Crystal record: Sc3ZnC (P63/m)

This crystal was modelled from Sc3ZnO (P63/m) by replacing O by C.

The geometry is from r2SCAN (our DFT code, 500 eV cutoff) under symmetry constraints. Single-point runs followed with the hybrid HSE06 (our DFT code). Values from PBEsol (our DFT code) and PBEsol+U (VASP; U = 7.5 eV on Zn d) follow a separate relaxation.

Computing times, on virtual CPUs of a shared AMD EPYC server
Method | k-points | One run
r2SCAN (our DFT code) | 7×7×7 | 53 s on 1 CPU
PBEsol (our DFT code) | 7×7×7 | 28 s on 1 CPU
PBEsol+U (VASP) | 7×7×7 | not given
revTPSS (VASP) | 7×7×7 | not given
HSE06 (our DFT code) | 7×7×7 | 45 s on 8 CPUs
HISS (our DFT code) | 7×7×7 | 42 s on 8 CPUs
One run is the wall time to compute the 10-atom cell from scratch, at fixed geometry with those k-points, plus any analysis of its bands, orbitals and charges, which differs between methods.

The formation energy's elemental references include diamond-cubic C. HSE06 tends to make a metal's bands too wide and its moments too large, so a GGA is often nearer to measurement. The density of states is a broadened average over interpolated bands, and can be 20% or more from the value at the Fermi level itself.

The crystal is hexagonal (P63/m). Its primitive cell in POSCAR format:
Sc3ZnC
1.0
6.282 0 0
-3.141 5.4404 0
0 0 5.3814
C Sc Zn
2 6 2
Direct
0 0 0
0 0 0.5
0.3206 0.1133 0.25
0.6794 0.8867 0.75
0.2072 0.3206 0.75
0.7928 0.6794 0.25
0.8867 0.2072 0.25
0.1133 0.7928 0.75
0.3333 0.6667 0.25
0.6667 0.3333 0.75

At 0 K, PBEsol finds almost no stiffness against one strain. The machine-learned potential MACE-MPA-0 relaxes the crystal into a higher symmetry, or very nearly so.

Property | r2SCAN | HSE06 | PBEsol | PBEsol+U
Formation energy (eV/atom) | −0.464 | n/a | −0.378 | n/a
Volume per atom (Å³) | 18.39 | n/a | 17.78 | 17.96
Density of states at E_F (states/eV per atom) | 0.68 | 0.55 | 0.72 | 0.75
Highest phonon at Γ (cm⁻¹) | n/a | n/a | 679 | n/a

It has no band gap in r2SCAN, and the states at the Fermi level are mainly Sc d. It has none in HSE06 or HISS either.